Relaxed structures: Cu

In pure Cu, one Cu atom in 27 was replaced by As, Cd or Bi. All runs used one cell of 27 atoms, in which the atoms and the lattice relaxed.

Cu (Fm-3m), relaxed in N12 (VASP):
{"group": "Fm-3m", "cell": {"a": 3.593}, "sites": [["Cu", "4a", 0, 0, 0]]}

As substituting for Cu in Cu (Fm-3m), 1 in 27, relaxed in r2SCAN (our DFT code):
{"group": "Fm-3m", "cell": {"a": 10.79}, "sites": [["As", "4a", 0, 0, 0], ["Cu", "24e", 0, 0, 0.3347], ["Cu", "32f", 0.1666, 0.1666, 0.3334], ["Cu", "48h", 0, 0.1687, 0.1687]]}

As substituting for Cu in Cu (Fm-3m), 1 in 27, relaxed in PBEsol (our DFT code):
{"group": "Fm-3m", "cell": {"a": 10.748}, "sites": [["As", "4a", 0, 0, 0], ["Cu", "24e", 0, 0, 0.3345], ["Cu", "32f", 0.1666, 0.1666, 0.3334], ["Cu", "48h", 0, 0.1685, 0.1685]]}

As substituting for Cu in Cu (Fm-3m), 1 in 27, relaxed in N12 (VASP):
{"group": "Fm-3m", "cell": {"a": 10.82}, "sites": [["As", "4a", 0, 0, 0], ["Cu", "24e", 0, 0, 0.3346], ["Cu", "32f", 0.1666, 0.1666, 0.3334], ["Cu", "48h", 0, 0.1681, 0.1681]]}

Cd substituting for Cu in Cu (Fm-3m), 1 in 27, relaxed in r2SCAN (our DFT code):
{"group": "Fm-3m", "cell": {"a": 10.827}, "sites": [["Cd", "4a", 0, 0, 0], ["Cu", "24e", 0, 0, 0.3333], ["Cu", "32f", 0.1667, 0.1667, 0.3333], ["Cu", "48h", 0, 0.1702, 0.1702]]}

Cd substituting for Cu in Cu (Fm-3m), 1 in 27, relaxed in PBEsol (our DFT code):
{"group": "Fm-3m", "cell": {"a": 10.785}, "sites": [["Cd", "4a", 0, 0, 0], ["Cu", "24e", 0, 0, 0.3334], ["Cu", "32f", 0.1667, 0.1667, 0.3333], ["Cu", "48h", 0, 0.1701, 0.1701]]}

Cd substituting for Cu in Cu (Fm-3m), 1 in 27, relaxed in N12 (VASP):
{"group": "Fm-3m", "cell": {"a": 10.88}, "sites": [["Cd", "4a", 0, 0, 0], ["Cu", "24e", 0, 0, 0.3334], ["Cu", "32f", 0.1668, 0.1668, 0.3332], ["Cu", "48h", 0, 0.1703, 0.1703]]}

Bi substituting for Cu in Cu (Fm-3m), 1 in 27, relaxed in r2SCAN (our DFT code):
{"group": "Fm-3m", "cell": {"a": 10.919}, "sites": [["Bi", "4a", 0, 0, 0], ["Cu", "24e", 0, 0, 0.3348], ["Cu", "32f", 0.1665, 0.1665, 0.3335], ["Cu", "48h", 0, 0.1728, 0.1728]]}

Bi substituting for Cu in Cu (Fm-3m), 1 in 27, relaxed in PBEsol (our DFT code):
{"group": "Fm-3m", "cell": {"a": 10.873}, "sites": [["Bi", "4a", 0, 0, 0], ["Cu", "24e", 0, 0, 0.3346], ["Cu", "32f", 0.1665, 0.1665, 0.3335], ["Cu", "48h", 0, 0.1725, 0.1725]]}

Bi substituting for Cu in Cu (Fm-3m), 1 in 27, relaxed in N12 (VASP):
{"group": "Fm-3m", "cell": {"a": 10.966}, "sites": [["Bi", "4a", 0, 0, 0], ["Cu", "24e", 0, 0, 0.3347], ["Cu", "32f", 0.1667, 0.1667, 0.3333], ["Cu", "48h", 0, 0.1728, 0.1728]]}
